Relaxed structures: SnGe6Si

In SnGe6Si, every Si atom was replaced by C or Pb. Each began in the structure of SnGe6Si, and the atoms and the lattice relaxed within its symmetry.

SnGe6Si (P3m1), relaxed in r2SCAN (VASP):
{"group": "P3m1", "cell": {"a": 4.07, "c": 13.358}, "sites": [["Ge", "1a", 0, 0, 0.0969], ["Ge", "1a", 0, 0, 0.4034], ["Ge", "1a", 0, 0, 0.5873], ["Ge", "1b", "1/3", "2/3", 0.1574], ["Ge", "1b", "1/3", "2/3", 0.3431], ["Ge", "1c", "2/3", "1/3", 0.6474], ["Si", "1a", 0, 0, 0.9179], ["Sn", "1c", "2/3", "1/3", 0.8465]]}

SnGe6Si (P3m1), relaxed in PBEsol (Quantum ESPRESSO):
{"group": "P3m1", "cell": {"a": 4.066, "c": 13.335}, "sites": [["Ge", "1a", 0, 0, 0.0972], ["Ge", "1a", 0, 0, 0.4032], ["Ge", "1a", 0, 0, 0.5873], ["Ge", "1b", "1/3", "2/3", 0.1574], ["Ge", "1b", "1/3", "2/3", 0.3434], ["Ge", "1c", "2/3", "1/3", 0.6472], ["Si", "1a", 0, 0, 0.9181], ["Sn", "1c", "2/3", "1/3", 0.8462]]}

SnGe6Si (P3m1), relaxed in LDA (SIESTA):
{"group": "P3m1", "cell": {"a": 4.061, "c": 13.304}, "sites": [["Ge", "1a", 0, 0, 0.0969], ["Ge", "1a", 0, 0, 0.4033], ["Ge", "1a", 0, 0, 0.5876], ["Ge", "1b", "1/3", "2/3", 0.1573], ["Ge", "1b", "1/3", "2/3", 0.3434], ["Ge", "1c", "2/3", "1/3", 0.6477], ["Si", "1a", 0, 0, 0.9175], ["Sn", "1c", "2/3", "1/3", 0.8464]]}

SnGe6C (P3m1), relaxed in r2SCAN (VASP):
{"group": "P3m1", "cell": {"a": 3.896, "c": 12.851}, "sites": [["C", "1a", 0, 0, 0.9198], ["Ge", "1a", 0, 0, 0.0754], ["Ge", "1a", 0, 0, 0.403], ["Ge", "1a", 0, 0, 0.5932], ["Ge", "1b", "1/3", "2/3", 0.1443], ["Ge", "1b", "1/3", "2/3", 0.3354], ["Ge", "1c", "2/3", "1/3", 0.6607], ["Sn", "1c", "2/3", "1/3", 0.8681]]}

SnGe6C (P3m1), relaxed in LDA (SIESTA):
{"group": "P3m1", "cell": {"a": 3.887, "c": 12.813}, "sites": [["C", "1a", 0, 0, 0.9189], ["Ge", "1a", 0, 0, 0.0747], ["Ge", "1a", 0, 0, 0.4033], ["Ge", "1a", 0, 0, 0.5937], ["Ge", "1b", "1/3", "2/3", 0.1439], ["Ge", "1b", "1/3", "2/3", 0.3351], ["Ge", "1c", "2/3", "1/3", 0.6619], ["Sn", "1c", "2/3", "1/3", 0.8684]]}

SnGe6Pb (P3m1), unstable to distortion according to a learned potential, relaxed in r2SCAN (VASP):
{"group": "P3m1", "cell": {"a": 4.126, "c": 14.245}, "sites": [["Ge", "1a", 0, 0, 0.1191], ["Ge", "1a", 0, 0, 0.4042], ["Ge", "1a", 0, 0, 0.5773], ["Ge", "1b", "1/3", "2/3", 0.1738], ["Ge", "1b", "1/3", "2/3", 0.3492], ["Ge", "1c", "2/3", "1/3", 0.6318], ["Pb", "1a", 0, 0, 0.9262], ["Sn", "1c", "2/3", "1/3", 0.8185]]}

SnGe6Pb (P3m1), unstable to distortion according to a learned potential, relaxed in PBEsol (Quantum ESPRESSO):
{"group": "P3m1", "cell": {"a": 4.097, "c": 14.343}, "sites": [["Ge", "1a", 0, 0, 0.1206], ["Ge", "1a", 0, 0, 0.4042], ["Ge", "1a", 0, 0, 0.5761], ["Ge", "1b", "1/3", "2/3", 0.1753], ["Ge", "1b", "1/3", "2/3", 0.3494], ["Ge", "1c", "2/3", "1/3", 0.6305], ["Pb", "1a", 0, 0, 0.9281], ["Sn", "1c", "2/3", "1/3", 0.8158]]}

SnGe6Pb (P3m1), unstable to distortion according to a learned potential, relaxed in LDA (SIESTA):
{"group": "P3m1", "cell": {"a": 4.113, "c": 14.199}, "sites": [["Ge", "1a", 0, 0, 0.119], ["Ge", "1a", 0, 0, 0.404], ["Ge", "1a", 0, 0, 0.5774], ["Ge", "1b", "1/3", "2/3", 0.1736], ["Ge", "1b", "1/3", "2/3", 0.3493], ["Ge", "1c", "2/3", "1/3", 0.6318], ["Pb", "1a", 0, 0, 0.9265], ["Sn", "1c", "2/3", "1/3", 0.8184]]}
